Relaxed structures: InGaS2

In InGaS2, every In atom was replaced by Na, Ag or Tl. Each began in the structure of InGaS2, and the atoms and the lattice relaxed within its symmetry.

InGaS2 (P-6m2), relaxed in LDA (SIESTA):
{"group": "P-6m2", "cell": {"a": 3.689, "c": 15.544}, "sites": [["Ga", "2g", 0, 0, 0.0779], ["In", "2h", "1/3", "2/3", 0.4118], ["S", "2g", 0, 0, 0.3294], ["S", "2h", "1/3", "2/3", 0.1446]]}

NaGaS2 (P-6m2), unstable to distortion according to a learned potential, relaxed in r2SCAN+D3(BJ) (VASP):
{"group": "P-6m2", "cell": {"a": 3.663, "c": 16.733}, "sites": [["Ga", "2g", 0, 0, 0.0732], ["Na", "2h", "1/3", "2/3", 0.394], ["S", "2g", 0, 0, 0.3072], ["S", "2h", "1/3", "2/3", 0.1328]]}

NaGaS2 (P-6m2), unstable to distortion according to a learned potential, relaxed in PBE+D3(BJ) (GPAW):
{"group": "P-6m2", "cell": {"a": 3.673, "c": 16.504}, "sites": [["Ga", "2g", 0, 0, 0.0749], ["Na", "2h", "1/3", "2/3", 0.3972], ["S", "2g", 0, 0, 0.3077], ["S", "2h", "1/3", "2/3", 0.1379]]}

NaGaS2 (P-6m2), unstable to distortion according to a learned potential, relaxed in LDA (SIESTA):
{"group": "P-6m2", "cell": {"a": 3.581, "c": 16.568}, "sites": [["Ga", "2g", 0, 0, 0.0733], ["Na", "2h", "1/3", "2/3", 0.3917], ["S", "2g", 0, 0, 0.2994], ["S", "2h", "1/3", "2/3", 0.1378]]}

AgGaS2 (P-6m2), unstable to distortion according to a learned potential, relaxed in r2SCAN+D3(BJ) (VASP):
{"group": "P-6m2", "cell": {"a": 3.769, "c": 14.83}, "sites": [["Ag", "2h", "1/3", "2/3", 0.4042], ["Ga", "2g", 0, 0, 0.0825], ["S", "2g", 0, 0, 0.3499], ["S", "2h", "1/3", "2/3", 0.1473]]}

AgGaS2 (P-6m2), unstable to distortion according to a learned potential, relaxed in PBE+D3(BJ) (GPAW):
{"group": "P-6m2", "cell": {"a": 3.794, "c": 14.704}, "sites": [["Ag", "2h", "1/3", "2/3", 0.4035], ["Ga", "2g", 0, 0, 0.0839], ["S", "2g", 0, 0, 0.3487], ["S", "2h", "1/3", "2/3", 0.151]]}

AgGaS2 (P-6m2), unstable to distortion according to a learned potential, relaxed in LDA (SIESTA):
{"group": "P-6m2", "cell": {"a": 3.71, "c": 14.562}, "sites": [["Ag", "2h", "1/3", "2/3", 0.4052], ["Ga", "2g", 0, 0, 0.0834], ["S", "2g", 0, 0, 0.3425], ["S", "2h", "1/3", "2/3", 0.153]]}

TlGaS2 (P-6m2), relaxed in r2SCAN+D3(BJ) (VASP):
{"group": "P-6m2", "cell": {"a": 3.757, "c": 15.984}, "sites": [["Ga", "2g", 0, 0, 0.0764], ["S", "2g", 0, 0, 0.3278], ["S", "2h", "1/3", "2/3", 0.1378], ["Tl", "2h", "1/3", "2/3", 0.4121]]}

TlGaS2 (P-6m2), relaxed in LDA (SIESTA):
{"group": "P-6m2", "cell": {"a": 3.738, "c": 15.524}, "sites": [["Ga", "2g", 0, 0, 0.0781], ["S", "2g", 0, 0, 0.3218], ["S", "2h", "1/3", "2/3", 0.1433], ["Tl", "2h", "1/3", "2/3", 0.41]]}

NaGaS2 (P-6m2), held on the lattice of InGaS2, relaxed in r2SCAN+D3(BJ) (VASP):
{"group": "P-6m2", "cell": {"a": 3.718, "c": 15.954}, "sites": [["Ga", "2g", 0, 0, 0.0769], ["Na", "2h", "1/3", "2/3", 0.3981], ["S", "2g", 0, 0, 0.3115], ["S", "2h", "1/3", "2/3", 0.1367]]}

NaGaS2 (P-6m2), held on the lattice of InGaS2, relaxed in LDA (SIESTA):
{"group": "P-6m2", "cell": {"a": 3.689, "c": 15.544}, "sites": [["Ga", "2g", 0, 0, 0.0783], ["Na", "2h", "1/3", "2/3", 0.3964], ["S", "2g", 0, 0, 0.3064], ["S", "2h", "1/3", "2/3", 0.1427]]}
